Computed properties of Be2Zn2SeTe3 (Cm)

This crystal was modelled from Mg2Zn2STe3 (Cm; itself made from ZnTe by substitution) by replacing S by Se, then replacing Mg by Be.

How was it computed?
Our DFT code relaxed the cell in r2SCAN, with our DFT code's soft PAW datasets, plane waves to 500 eV, Gaussian smearing of 0.02 eV. That geometry also served for the hybrid HSE06 (our DFT code). A copy was also relaxed with PBEsol (our DFT code).

Computing times, on virtual CPUs of a shared AMD EPYC server
Method | k-points | One run
r2SCAN (our DFT code) | 6×6×4 | 96 s on 1 CPU
PBEsol (our DFT code) | 6×6×4 | 59 s on 1 CPU
r2SCAN+D4 (our DFT code) | 6×6×4 | 54 s on 1 CPU
DD-r2SCANH (VASP) | 4×4×2 | not given
HSE06 (our DFT code) | 4×4×2 | 95 s on 1 CPU
One run is the wall time to compute the 8-atom cell from scratch, at fixed geometry with those k-points, plus any analysis of its bands, orbitals and charges, which differs between methods. One run of DD-r2SCANH (VASP) leaves out the run for its permittivity. Semilocal runs correct the energies, forces and stresses of HSE06 (our DFT code) for a coarse k-mesh, and a single run's time leaves them out.

Spin-orbit coupling is left out of the properties listed below, though the crystal holds Te. The HSE06 k-mesh is coarse, which can put its gap about 0.05 eV off.

Where are the atoms?
data_Be2Zn2SeTe3
_symmetry_space_group_name_H-M 'Cm'
_symmetry_Int_Tables_number 8
_cell_length_a 13.428
_cell_length_b 4.083
_cell_length_c 7.1
_cell_angle_alpha 90
_cell_angle_beta 99.57
_cell_angle_gamma 90
loop_
_atom_site_label
_atom_site_fract_x
_atom_site_fract_y
_atom_site_fract_z
Be1 0.8836 0 0.6206
Be2 0.1234 0 0.3962
Se1 0.0537 0 0.6671
Zn1 0.3745 0 0.1315
Zn2 0.6171 0 0.8539
Te1 0.3105 0 0.457
Te2 0.5718 0 0.2064
Te3 0.8154 0 0.9172

What does the calculation predict?
Property | r2SCAN | HSE06 | PBEsol
Band gap (eV) | 2.01 | 2.47 | 1.53
Formation energy (eV/atom) | −0.580 | n/a | −0.441
Volume per atom (Å³) | 23.99 | n/a | 23.41
Mean static permittivity | 9.4 | n/a | 10.1
Bulk modulus (GPa) | n/a | n/a | 58
Harmonic-mean electron mass (m_e) | 0.221 | 0.215 | 0.193

In r2SCAN the gap is direct; the valence edge is mainly Te p.

What is known of its stability?
At 0 K, r2SCAN finds no imaginary vibration at the zone centre.